Relaxed structures from a DFT study of C on O's site in LiTaO3 (R3c)

They can include metastable forms and reference structures, such as a clean host or a free molecule. Learned potentials proposed many of the starting structures, and made any amorphous part.

A periodic cell (CLi16O47Ta16, charge +2), relaxed in r2SCAN:
80
Lattice="5.1374 -8.8982 0 -5.1374 -8.8982 0 -5.1374 -2.9661 -9.201" pbc="T T T"
Li -2.594 -16.295 -9.174
Li -5.236 -11.902 -9.146
Ta -2.617 -10.642 -8.585
Ta -5.131 -14.809 -8.498
Ta -7.656 -10.368 -8.502
Ta -5.117 -6.027 -8.512
O -4.036 -16.086 -7.578
O -1.556 -11.888 -7.64
O -4.396 -4.448 -7.613
O -4.162 -19.543 -7.542
O -6.754 -15.217 -7.507
O -1.579 -15.034 -7.468
O -4.527 -13.294 -7.499
O -6.656 -11.693 -7.536
O -7.05 -8.855 -7.49
O -4.048 -7.32 -7.545
O -4.152 -10.559 -7.449
Li -4.726 -17.759 -7.194
Li -7.591 -13.349 -6.962
Li -5.094 -8.91 -6.862
Li -2.599 -13.389 -6.846
O -1.564 -9.438 -6.698
Ta 0.079 -12.048 -6.315
Ta -2.544 -16.276 -6.171
Ta -5.152 -11.838 -6.15
Ta -2.61 -7.32 -6.052
C -0.877 -10.046 -5.805
O -3.666 -17.622 -5.32
O -3.201 -14.753 -5.212
O -6.187 -13.176 -5.233
O -1.01 -13.129 -5.201
O -3.514 -12.05 -5.177
O -5.811 -10.314 -5.19
O -3.623 -8.692 -5.171
O -6.088 -7.59 -5.153
O -3.306 -5.832 -5.183
O -3.528 -3.133 -5.184
O -0.997 -7.443 -5.075
Li -2.646 -19.244 -4.684
Li -5.121 -14.756 -4.549
Li -0.066 -14.799 -4.466
Li -2.826 -10.367 -4.387
Ta -2.576 -13.32 -3.859
Ta -0.024 -8.834 -3.904
Ta -2.566 -4.434 -3.852
Ta -5.181 -8.872 -3.847
O 0.984 -10.212 -3.013
O -1.654 -9.143 -2.962
O -1.684 -17.948 -2.859
O -1.551 -14.64 -2.904
O -4.2 -13.54 -2.874
O 0.932 -13.535 -2.88
O -1.92 -11.781 -2.931
O -4.159 -10.203 -2.906
O -4.519 -7.36 -2.858
O 0.668 -7.32 -2.928
O -1.567 -5.726 -2.879
O -1.886 -2.897 -2.926
Li -2.564 -16.251 -2.39
Li -5.103 -11.861 -2.264
Li -0.008 -11.841 -2.314
Li -2.564 -7.408 -2.277
Ta 2.584 -10.448 -1.653
Ta 0.011 -14.805 -1.556
Ta -2.579 -10.367 -1.574
Ta 0.044 -5.955 -1.568
O -3.589 -11.714 -0.659
O 1.521 -11.695 -0.667
O -3.199 -8.822 -0.651
O -0.665 -13.291 -0.604
O -0.962 -10.579 -0.571
O 1.837 -8.909 -0.609
O -0.987 -7.278 -0.638
O -3.499 -6.106 -0.564
O -0.644 -4.427 -0.597
O -0.962 -1.737 -0.622
O -1.016 -16.075 -0.489
O 1.664 -6.15 -0.531
Li -2.578 -13.289 -0.107
Li -5.113 -8.938 -0.038

A periodic cell (CLi16O47Ta16, charge +1, atomic moments summing to 0.6 μB), relaxed in r2SCAN:
80
Lattice="5.1374 -8.8982 0 -5.1374 -8.8982 0 -5.1374 -2.9661 -9.201" pbc="T T T"
Li -5.116 -11.889 -9.142
Li -2.55 -7.439 -9.103
Ta -7.626 -10.405 -8.557
Ta -5.173 -14.811 -8.468
Ta -2.616 -10.372 -8.455
Ta -5.13 -5.961 -8.467
O -4.183 -19.588 -7.758
O -7.06 -8.854 -7.56
Li -5.139 -17.874 -7.536
O -4.182 -16.185 -7.518
O -1.678 -15.051 -7.459
O -6.791 -15.046 -7.473
O -4.482 -13.303 -7.512
O -6.685 -11.728 -7.536
O -4.241 -10.574 -7.492
O -1.939 -8.822 -7.498
O -4.17 -7.246 -7.455
O -4.456 -4.417 -7.524
O -1.563 -11.596 -7.395
Li -2.566 -13.276 -6.853
Li -5.154 -8.91 -6.834
Li -2.552 -4.467 -6.836
Ta -2.599 -16.301 -6.276
Ta 0.111 -11.855 -6.273
Ta -5.163 -11.884 -6.166
Ta -2.558 -7.444 -6.122
O -3.741 -17.904 -5.386
C 0.318 -9.893 -5.416
O -3.4 -3.243 -5.253
O -3.205 -14.816 -5.21
O -6.122 -13.216 -5.197
O -0.987 -13.039 -5.18
O -3.502 -12.076 -5.219
O -5.807 -10.365 -5.193
O -3.619 -8.753 -5.194
O -6.183 -7.701 -5.19
O -3.239 -5.911 -5.175
O -0.982 -7.583 -5.071
Li -0.029 -14.825 -4.567
Li 0.016 -5.917 -4.559
Li -2.524 -1.605 -4.499
Li -2.817 -10.399 -4.431
Ta -2.559 -13.339 -3.899
Ta -5.196 -8.912 -3.861
Ta -2.585 -4.478 -3.875
Ta -0.1 -8.813 -3.676
O -1.692 -18.015 -2.889
O -1.556 -14.653 -2.933
O -4.204 -13.499 -2.897
O 0.913 -13.54 -2.906
O -1.932 -11.789 -2.929
O -4.191 -10.252 -2.893
O -1.776 -9.131 -2.946
O -4.538 -7.375 -2.924
O 0.775 -7.268 -2.927
O -1.544 -5.768 -2.896
O -1.976 -2.904 -2.902
O 0.922 -10.162 -2.774
Li -0.016 -11.87 -2.251
Li -2.637 -7.405 -2.279
Li -0.063 -2.969 -2.302
Li -2.523 -16.295 -2.246
Ta -0.009 -14.824 -1.591
Ta -2.612 -10.444 -1.557
Ta 0.04 -5.896 -1.593
Ta 2.552 -10.396 -1.533
O -3.176 -8.853 -0.698
O -0.949 -7.288 -0.673
O -3.481 -6.141 -0.657
O -1.008 -16.117 -0.583
O -0.648 -13.309 -0.591
O -3.584 -11.75 -0.57
O 1.559 -11.717 -0.577
O -0.952 -10.605 -0.595
O 1.65 -6.103 -0.572
O -0.655 -4.395 -0.592
O -0.936 -1.685 -0.564
O 1.946 -8.846 -0.549
Li -2.587 -4.473 -0.069
Li -5.083 -8.857 -0.049

A periodic cell (CLi16O47Ta16, charge +1, atomic moments summing to 0.6 μB), relaxed in r2SCAN:
80
Lattice="5.1374 -8.8982 0 -5.1374 -8.8982 0 -5.1374 -2.9661 -9.201" pbc="T T T"
Li -5.11 -20.701 -9.152
Li -2.551 -16.308 -9.107
Li -5.161 -11.863 -9.144
Ta -2.631 -10.432 -8.553
Ta -7.659 -10.363 -8.499
Ta -5.18 -5.852 -8.451
Ta -5.117 -14.805 -8.439
O -2.05 -8.788 -7.746
O -4.211 -19.478 -7.602
Li -5.21 -17.783 -7.566
O -1.597 -11.716 -7.581
O -4.135 -16.156 -7.468
O -1.644 -15.017 -7.482
O -4.469 -13.276 -7.494
O -6.704 -11.692 -7.512
O -4.249 -10.574 -7.542
O -7.083 -8.836 -7.477
O -4.212 -7.268 -7.471
O -4.527 -4.355 -7.478
O -6.709 -15.073 -7.385
Li -2.548 -13.329 -6.835
Li -5.219 -8.937 -6.833
Li -2.584 -4.415 -6.848
Ta -2.711 -7.484 -6.322
Ta -5.133 -11.843 -6.171
Ta -0.039 -11.701 -6.211
Ta -2.599 -16.32 -6.119
C -0.704 -9.848 -5.492
O -0.977 -8.508 -5.516
O -3.198 -14.728 -5.209
O -6.138 -13.157 -5.21
O -1.022 -13.031 -5.192
O -3.513 -12.017 -5.183
O -5.785 -10.301 -5.219
O -3.609 -8.757 -5.212
O -6.055 -7.577 -5.183
O -3.114 -5.957 -5.21
O -3.518 -3.146 -5.222
O -3.484 -17.594 -5.039
Li 0.004 -14.766 -4.607
Li -7.66 -10.403 -4.6
Li -5.032 -14.614 -4.42
Li -2.743 -10.365 -4.405
Ta -2.543 -13.302 -3.877
Ta -5.168 -8.871 -3.862
Ta -2.591 -4.428 -3.913
Ta 0.098 -8.964 -3.69
O 0.603 -7.251 -3.018
O -1.663 -18.006 -2.892
O -1.56 -14.624 -2.908
O -4.218 -13.491 -2.918
O 0.912 -13.55 -2.947
O -1.924 -11.775 -2.882
O -4.13 -10.188 -2.884
O -1.609 -9.097 -2.869
O -4.476 -7.356 -2.91
O -1.573 -5.745 -2.935
O -1.912 -2.914 -2.906
O 0.986 -10.358 -2.834
Li -2.595 -16.248 -2.305
Li -5.126 -11.842 -2.306
Li -2.557 -7.409 -2.286
Li -0.036 -11.938 -2.207
Ta 0.023 -14.834 -1.598
Ta 2.607 -10.427 -1.555
Ta -0.035 -5.867 -1.591
Ta -2.581 -10.385 -1.524
O 1.882 -8.858 -0.677
O 1.628 -6.173 -0.724
O -0.987 -16.131 -0.618
O -0.592 -13.29 -0.596
O -3.201 -8.826 -0.621
O -0.999 -7.233 -0.626
O -3.488 -6.102 -0.597
O -0.648 -4.359 -0.598
O -0.883 -1.655 -0.597
O -3.546 -11.706 -0.541
O 1.617 -11.702 -0.538
O -0.93 -10.593 -0.549
Li -2.54 -13.433 -0.15

A periodic cell (CLi38O113Ta38, charge -2), relaxed in r2SCAN:
190
Lattice="7.706 10.3812 4.6005 12.8434 -1.483 -4.6005 -5.1374 11.8642 -4.6005" pbc="T T T"
Li 7.722 10.355 -9.14
O 8.41 8.903 -7.591
O 6.142 10.48 -7.592
O 8.645 11.629 -7.555
Li 5.165 8.883 -6.871
Li 10.26 8.908 -6.859
Li 7.719 13.29 -6.889
Ta 10.271 5.93 -6.18
Ta 2.564 10.384 -6.187
Ta 10.278 14.833 -6.165
Ta 7.666 10.437 -6.139
C 6.964 11.958 -5.255
O 12.205 3.011 -5.219
O 9.272 4.602 -5.22
O 6.784 5.724 -5.228
O 11.925 5.72 -5.225
O 4.476 7.449 -5.221
O 9.632 7.445 -5.209
O 6.677 9.005 -5.223
O 11.859 9.045 -5.22
O 1.571 9.069 -5.22
O -0.922 10.185 -5.227
O 4.189 10.164 -5.203
O 9.396 10.151 -5.217
O 1.927 11.924 -5.229
O 12.2 11.904 -5.225
O 4.118 13.536 -5.217
O 9.323 13.565 -5.159
O 11.948 14.631 -5.233
O 6.789 14.745 -5.186
O 9.65 16.394 -5.237
O 11.852 17.969 -5.22
Li 2.572 7.427 -4.554
Li 7.704 7.413 -4.576
Li 12.842 7.41 -4.56
Li 0.004 11.857 -4.563
Li 10.236 11.856 -4.565
Li 12.849 16.32 -4.563
Li 10.276 2.959 -4.549
Li 5.039 11.868 -4.52
Li 7.742 16.323 -4.522
Ta 7.624 13.236 -3.972
Ta 10.295 -0.018 -3.866
Ta 7.713 4.445 -3.874
Ta 12.85 4.451 -3.879
Ta -0.015 8.864 -3.904
Ta 5.163 8.901 -3.893
Ta 10.265 8.93 -3.895
Ta -2.564 13.347 -3.881
Ta 12.843 13.342 -3.886
Ta 2.559 13.357 -3.879
Ta 10.265 17.813 -3.881
Ta 15.43 17.797 -3.872
O 8.638 -0.198 -2.919
O 5.794 1.538 -2.922
O 10.913 1.551 -2.937
O 3.576 3.126 -2.92
O 8.706 3.138 -2.918
O 13.851 3.125 -2.917
O 6.057 4.25 -2.923
O 11.196 4.251 -2.931
O 3.226 5.975 -2.905
O 8.351 5.989 -2.929
O 13.496 5.981 -2.925
O 1.004 7.573 -2.915
O 6.138 7.568 -2.912
O 11.287 7.578 -2.926
O -1.654 8.692 -2.917
O 3.486 8.676 -2.927
O 8.625 8.699 -2.921
O 13.771 8.697 -2.924
O 0.638 10.427 -2.933
O 5.752 10.415 -2.88
O 10.941 10.426 -2.904
O 16.057 10.432 -2.918
O -1.559 12.023 -2.926
O 3.559 12.031 -2.92
O 8.736 12.039 -2.872
O 13.855 12.024 -2.927
O 11.213 13.144 -2.909
O 0.913 13.151 -2.925
O 16.331 13.153 -2.905
O -1.919 14.886 -2.925
O 3.22 14.883 -2.927
O 13.488 14.872 -2.926
O 8.36 14.973 -2.909
O 16.421 16.443 -2.927
O 1.003 16.467 -2.932
O 6.116 16.506 -2.888
O 11.274 16.483 -2.927
O 3.482 17.592 -2.934
O 8.631 17.64 -2.918
O 13.764 17.579 -2.928
O 10.933 19.344 -2.93
O 6.034 13.179 -2.825
Li 7.72 1.494 -2.261
Li 0.005 5.933 -2.26
Li 5.143 5.934 -2.259
Li 10.276 5.939 -2.273
Li 15.416 5.936 -2.259
Li 2.571 10.374 -2.277
Li 7.702 10.408 -2.315
Li 12.85 10.387 -2.26
Li -0.004 14.832 -2.264
Li 10.25 14.831 -2.291
Li 15.404 14.829 -2.259
Li 7.697 19.283 -2.258
Li 5.137 14.848 -2.243
Ta 0.009 2.965 -1.579
Ta 5.134 2.969 -1.585
Ta 10.312 2.97 -1.558
Ta 2.58 7.426 -1.586
Ta 7.707 7.421 -1.582
Ta 12.834 7.424 -1.593
Ta 17.988 7.419 -1.58
Ta 0.006 11.844 -1.589
Ta 5.146 11.897 -1.574
Ta 10.255 11.868 -1.586
Ta 15.423 11.868 -1.574
Ta 7.744 16.249 -1.62
Ta 2.566 16.316 -1.58
Ta 12.843 16.316 -1.585
Ta 5.137 20.752 -1.583
O 4.144 19.41 -0.652
O 1.935 0.052 -0.641
O 4.147 1.639 -0.63
O 1.659 2.767 -0.626
O 6.779 2.774 -0.619
O 4.494 4.504 -0.626
O 9.622 4.518 -0.637
O 1.571 6.095 -0.621
O 6.709 6.093 -0.624
O 11.848 6.096 -0.618
O 4.225 7.216 -0.621
O 9.354 7.224 -0.63
O 14.493 7.222 -0.631
O 1.922 8.947 -0.622
O 7.061 8.949 -0.618
O 12.204 8.951 -0.622
O 17.336 8.958 -0.637
O 4.124 10.547 -0.614
O 9.281 10.537 -0.601
O 14.416 10.543 -0.622
O 19.559 10.542 -0.617
O 1.65 11.662 -0.624
O 6.784 11.659 -0.603
O 11.934 11.663 -0.617
O 17.065 11.656 -0.625
O 4.464 13.393 -0.58
O 9.639 13.399 -0.601
O 14.765 13.396 -0.617
O 1.574 14.981 -0.629
O 6.698 14.996 -0.597
O 11.844 14.988 -0.622
O 4.217 16.102 -0.621
O 9.37 16.124 -0.589
O 1.914 17.833 -0.646
O 7.079 17.865 -0.626
O 1.656 20.542 -0.642
Li 2.576 4.455 0.044
Li 7.712 4.454 0.03
Li 5.136 8.909 0.031
Li 10.282 8.898 0.037
Li 15.415 8.906 0.031
Li 12.842 13.349 0.032
Li 7.709 13.351 0.03
Li 5.159 17.783 0.02
Li 2.558 13.347 0.051
Ta 5.139 5.936 0.721
Ta 10.272 5.931 0.715
Ta 2.582 10.385 0.713
Ta 7.71 10.38 0.72
Ta 12.836 10.398 0.711
Ta 5.139 14.83 0.729
Ta 10.279 14.84 0.718
O 3.498 5.743 1.669
O 5.788 7.469 1.669
O 10.92 7.479 1.657
O 3.574 9.057 1.675
O 8.704 9.054 1.682
O 13.844 9.067 1.674
O 6.06 10.182 1.678
O 11.197 10.179 1.673
O 8.356 11.913 1.681
O 6.142 13.505 1.688
O 8.63 14.626 1.682
O 5.792 16.358 1.685
Li 7.705 7.409 2.339
Li 5.137 11.865 2.347
Li 10.28 11.861 2.337

A periodic cell (CLi38O113Ta38, atomic moments summing to 1.2 μB), relaxed in r2SCAN:
190
Lattice="7.706 10.3812 4.6005 12.8434 -1.483 -4.6005 -5.1374 11.8642 -4.6005" pbc="T T T"
O 8.432 8.904 -7.636
O 6.149 10.484 -7.565
O 8.634 11.624 -7.553
Li 5.116 8.882 -6.873
Li 10.315 8.883 -6.882
Li 7.752 13.341 -6.942
Ta 7.743 10.228 -6.265
Ta 10.274 5.928 -6.181
Ta 2.569 10.383 -6.185
Ta 10.266 14.831 -6.167
C 7.075 11.927 -5.252
O 12.203 3.015 -5.218
O 9.276 4.608 -5.218
O 6.789 5.724 -5.222
O 11.922 5.726 -5.221
O 4.495 7.469 -5.224
O 9.627 7.462 -5.229
O 6.711 9.013 -5.232
O 1.574 9.067 -5.216
O 11.846 9.056 -5.221
O -0.919 10.181 -5.223
O 4.218 10.176 -5.223
O 9.365 10.153 -5.247
O 1.928 11.921 -5.222
O 12.191 11.912 -5.217
O 4.133 13.515 -5.213
O 9.259 13.535 -5.193
O 11.92 14.623 -5.221
O 6.777 14.691 -5.175
O 9.635 16.379 -5.225
O 11.843 17.965 -5.219
Li 10.279 2.963 -4.557
Li 2.575 7.424 -4.558
Li 12.844 7.414 -4.566
Li 0.001 11.865 -4.565
Li 10.231 11.867 -4.586
Li 12.83 16.312 -4.567
Li 7.713 7.393 -4.548
Li 5 11.859 -4.479
Li 7.721 16.351 -4.548
Ta 10.292 -0.011 -3.87
Ta 7.713 4.443 -3.873
Ta 12.841 4.454 -3.877
Ta 0.003 8.9 -3.881
Ta 5.131 8.902 -3.876
Ta 10.274 8.899 -3.879
Ta -2.564 13.343 -3.886
Ta 12.837 13.346 -3.877
Ta 2.553 13.357 -3.881
Ta 15.41 17.747 -3.925
Ta 10.269 17.805 -3.878
Ta 7.676 13.405 -3.81
O 8.64 -0.202 -2.916
O 5.786 1.538 -2.926
O 10.941 1.516 -2.897
O 3.574 3.13 -2.921
O 8.719 3.127 -2.916
O 13.85 3.133 -2.922
O 6.061 4.248 -2.922
O 11.197 4.239 -2.921
O 3.221 5.986 -2.916
O 8.35 5.984 -2.923
O 13.487 5.986 -2.924
O 1.008 7.582 -2.917
O 6.138 7.585 -2.916
O 11.275 7.577 -2.923
O -1.642 8.687 -2.922
O 3.491 8.697 -2.919
O 8.625 8.697 -2.928
O 13.759 8.698 -2.924
O 0.647 10.438 -2.922
O 10.904 10.438 -2.926
O 16.058 10.431 -2.92
O 5.775 10.455 -2.938
O -1.556 12.023 -2.925
O 3.564 12.035 -2.917
O 13.847 12.03 -2.916
O 8.691 12.059 -2.897
O 11.195 13.149 -2.917
O 16.337 13.145 -2.913
O 0.915 13.153 -2.917
O 6.046 13.192 -2.862
O -1.938 14.876 -2.912
O 3.218 14.884 -2.924
O 13.487 14.882 -2.925
O 8.405 14.984 -2.917
O 1.002 16.468 -2.928
O 6.138 16.495 -2.906
O 11.282 16.492 -2.919
O 16.419 16.454 -2.935
O 3.488 17.59 -2.928
O 8.629 17.637 -2.912
O 13.779 17.591 -2.926
O 10.923 19.341 -2.929
Li 7.712 1.487 -2.266
Li 0.003 5.936 -2.263
Li 5.141 5.936 -2.261
Li 10.274 5.931 -2.264
Li 15.411 5.932 -2.263
Li 2.566 10.386 -2.262
Li 7.702 10.393 -2.285
Li 12.838 10.388 -2.267
Li -0.013 14.835 -2.262
Li 15.409 14.824 -2.26
Li 10.292 14.851 -2.254
Li 7.703 19.298 -2.261
Li 5.129 14.862 -2.241
Ta 0.006 2.969 -1.579
Ta 5.136 2.97 -1.583
Ta 10.291 2.967 -1.562
Ta 2.569 7.415 -1.574
Ta 7.707 7.419 -1.577
Ta 12.844 7.42 -1.578
Ta 17.98 7.417 -1.583
Ta 0 11.867 -1.574
Ta 5.13 11.868 -1.559
Ta 10.274 11.877 -1.577
Ta 15.422 11.863 -1.573
Ta 2.569 16.297 -1.593
Ta 7.719 16.326 -1.576
Ta 12.85 16.316 -1.58
Ta 5.141 20.754 -1.589
O 4.142 19.408 -0.663
O 1.937 0.048 -0.641
O 4.142 1.644 -0.625
O 1.654 2.763 -0.622
O 6.786 2.767 -0.621
O 4.492 4.5 -0.624
O 9.627 4.505 -0.626
O 1.568 6.095 -0.619
O 6.704 6.098 -0.622
O 11.841 6.099 -0.624
O 4.217 7.213 -0.619
O 9.353 7.218 -0.622
O 14.493 7.22 -0.625
O 1.925 8.953 -0.622
O 7.062 8.956 -0.626
O 12.201 8.955 -0.628
O 17.342 8.952 -0.627
O 4.133 10.538 -0.617
O 14.413 10.543 -0.62
O 19.554 10.545 -0.621
O 9.274 10.552 -0.62
O 1.65 11.664 -0.62
O 6.781 11.666 -0.618
O 11.924 11.665 -0.622
O 17.067 11.654 -0.611
O 4.482 13.397 -0.606
O 9.632 13.408 -0.618
O 14.774 13.396 -0.618
O 1.564 14.989 -0.622
O 6.709 15.008 -0.614
O 11.844 14.999 -0.62
O 4.213 16.106 -0.622
O 9.358 16.129 -0.599
O 1.907 17.835 -0.643
O 7.068 17.868 -0.622
O 1.653 20.542 -0.643
Li 2.57 4.45 0.043
Li 7.707 4.457 0.029
Li 5.14 8.898 0.037
Li 10.277 8.905 0.03
Li 15.419 8.904 0.033
Li 2.563 13.351 0.047
Li 7.708 13.356 0.04
Li 12.847 13.354 0.033
Li 5.151 17.79 0.028
Ta 5.133 5.932 0.722
Ta 10.275 5.934 0.719
Ta 2.565 10.383 0.727
Ta 7.706 10.386 0.72
Ta 12.845 10.387 0.718
Ta 5.14 14.832 0.726
Ta 10.277 14.839 0.722
O 3.491 5.728 1.682
O 5.78 7.467 1.67
O 10.927 7.473 1.662
O 3.567 9.058 1.679
O 8.709 9.064 1.673
O 13.85 9.068 1.681
O 6.059 10.179 1.676
O 11.2 10.176 1.672
O 8.352 11.918 1.677
O 6.143 13.511 1.681
O 8.631 14.631 1.682
O 5.789 16.362 1.679
Li 7.705 7.415 2.311
Li 5.141 11.866 2.34
Li 10.277 11.862 2.331
Li 7.718 10.368 4.588

A periodic cell (CLi38O113Ta38, charge +2), relaxed in r2SCAN:
190
Lattice="7.706 10.3812 4.6005 12.8434 -1.483 -4.6005 -5.1374 11.8642 -4.6005" pbc="T T T"
O 8.628 11.584 -7.755
O 8.449 8.93 -7.565
O 6.141 10.638 -7.41
Li 10.359 8.869 -6.877
Li 5.123 8.951 -6.834
Ta 10.308 14.931 -6.361
Ta 7.821 10.303 -6.343
Ta 10.259 5.933 -6.195
Ta 2.545 10.385 -6.19
C 8.077 12.348 -5.359
O 9.082 13.165 -5.446
O 12.214 2.99 -5.189
O 9.278 4.61 -5.218
O 6.796 5.73 -5.234
O 11.919 5.721 -5.226
O 4.536 7.507 -5.228
O 9.624 7.464 -5.227
O 1.565 9.058 -5.225
O 11.844 9.054 -5.224
O 6.736 9.215 -5.197
O -0.91 10.171 -5.235
O 4.196 10.187 -5.229
O 9.394 10.168 -5.24
O 1.916 11.922 -5.225
O 12.206 11.895 -5.217
O 4.133 13.495 -5.215
O 11.811 14.554 -5.236
O 9.617 16.314 -5.229
O 11.834 17.951 -5.235
O 6.755 14.598 -5.115
Li 10.278 2.958 -4.562
Li 2.596 7.443 -4.557
Li 7.693 7.442 -4.577
Li 12.847 7.422 -4.572
Li 0.012 11.848 -4.586
Li 7.724 16.332 -4.574
Li 12.795 16.291 -4.57
Li 10.4 11.735 -4.488
Li 4.874 11.837 -4.415
Ta 10.238 0.01 -3.885
Ta 7.725 4.449 -3.88
Ta 12.826 4.493 -3.897
Ta 0.004 8.906 -3.881
Ta 5.145 8.939 -3.88
Ta 10.288 8.882 -3.887
Ta -2.497 13.325 -3.949
Ta 2.534 13.357 -3.884
Ta 12.821 13.351 -3.882
Ta 10.267 17.803 -3.877
Ta 15.403 17.76 -3.932
Ta 7.559 13.482 -3.632
Li 12.85 1.46 -3.307
O 11.151 13.125 -2.954
O -1.917 14.886 -2.98
O 8.609 -0.186 -2.922
O 5.784 1.551 -2.942
O 10.928 1.551 -2.937
O 3.57 3.146 -2.926
O 8.717 3.136 -2.907
O 13.827 3.105 -2.95
O 11.218 4.239 -2.893
O 6.06 4.262 -2.931
O 3.224 5.999 -2.916
O 8.35 5.989 -2.922
O 13.5 5.989 -2.925
O 1.015 7.592 -2.919
O 6.157 7.61 -2.942
O 11.275 7.561 -2.925
O -1.639 8.686 -2.918
O 3.508 8.71 -2.915
O 8.626 8.707 -2.926
O 13.738 8.699 -2.922
O 0.65 10.439 -2.928
O 10.88 10.445 -2.937
O 16.045 10.436 -2.916
O 5.758 10.51 -2.945
O -1.553 12.014 -2.938
O 3.528 12.026 -2.912
O 13.832 12.041 -2.92
O 8.607 12.076 -2.856
O 0.899 13.158 -2.923
O 5.899 13.204 -2.87
O 16.327 13.156 -2.919
O 3.188 14.89 -2.921
O 13.457 14.901 -2.95
O 8.484 14.989 -2.924
O 0.979 16.485 -2.919
O 6.152 16.468 -2.919
O 11.295 16.501 -2.928
O 16.418 16.471 -2.937
O 3.482 17.585 -2.934
O 8.622 17.631 -2.92
O 13.796 17.63 -2.905
O 10.914 19.34 -2.935
Li 7.702 1.497 -2.262
Li 10.273 5.915 -2.254
Li 0.007 5.956 -2.282
Li 5.14 5.961 -2.317
Li 15.406 6.003 -2.253
Li 2.55 10.374 -2.263
Li 7.674 10.397 -2.267
Li 12.819 10.39 -2.269
Li -0.02 14.824 -2.262
Li 15.389 14.83 -2.27
Li 10.332 14.86 -2.269
Li 7.703 19.296 -2.278
Li 5.067 14.894 -2.209
Ta 10.295 2.941 -1.569
Ta 0.005 2.979 -1.637
Ta 5.153 2.992 -1.613
Ta 2.566 7.432 -1.577
Ta 12.833 7.418 -1.57
Ta 17.987 7.409 -1.574
Ta 7.741 7.451 -1.611
Ta 0.015 11.86 -1.581
Ta 10.254 11.881 -1.57
Ta 15.402 11.876 -1.583
Ta 2.556 16.308 -1.599
Ta 12.861 16.344 -1.582
Ta 7.724 16.352 -1.559
Ta 5.16 20.741 -1.612
Ta 5.074 11.847 -1.514
O 1.978 0.061 -0.714
O 4.161 1.636 -0.668
O 4.133 19.432 -0.651
O 1.633 2.773 -0.641
O 6.788 2.773 -0.631
O 4.492 4.511 -0.627
O 9.646 4.488 -0.625
O 1.57 6.101 -0.623
O 6.713 6.099 -0.631
O 11.839 6.086 -0.626
O 4.217 7.218 -0.611
O 9.354 7.21 -0.627
O 14.493 7.197 -0.638
O 17.362 8.944 -0.588
O 1.918 8.954 -0.614
O 7.048 8.954 -0.635
O 12.198 8.957 -0.637
O 4.114 10.505 -0.602
O 14.401 10.546 -0.635
O 9.25 10.55 -0.632
O 19.559 10.59 -0.59
O 1.655 11.662 -0.62
O 6.744 11.672 -0.611
O 11.903 11.673 -0.631
O 17.052 11.661 -0.62
O 4.446 13.394 -0.588
O 9.631 13.42 -0.616
O 14.767 13.408 -0.622
O 1.527 15.018 -0.626
O 6.704 14.996 -0.644
O 11.837 15.023 -0.632
O 4.203 16.107 -0.634
O 9.359 16.154 -0.594
O 1.903 17.856 -0.627
O 7.049 17.863 -0.615
O 1.66 20.58 -0.612
Li 2.566 4.44 -0.132
Li 7.739 4.441 0.01
Li 10.278 8.907 0.022
Li 15.4 8.894 0.025
Li 2.538 13.366 0.049
Li 7.702 13.354 0.036
Li 12.839 13.368 0.013
Li 5.139 17.802 0.024
Li 5.127 8.898 0.051
Ta 5.214 5.952 0.649
Ta 10.28 5.912 0.717
Ta 2.542 10.385 0.746
Ta 7.697 10.37 0.713
Ta 12.847 10.396 0.708
Ta 5.126 14.84 0.719
Ta 10.283 14.859 0.715
O 11.197 10.16 1.637
O 3.487 5.76 1.694
O 5.781 7.468 1.676
O 10.931 7.455 1.654
O 3.57 9.081 1.703
O 8.703 9.055 1.661
O 13.842 9.067 1.669
O 6.056 10.177 1.689
O 8.344 11.915 1.66
O 6.131 13.51 1.663
O 8.622 14.652 1.668
O 5.781 16.365 1.677
Li 7.724 7.421 2.304
Li 10.281 11.848 2.284
Li 5.128 11.869 2.325
Li 7.785 10.435 4.465
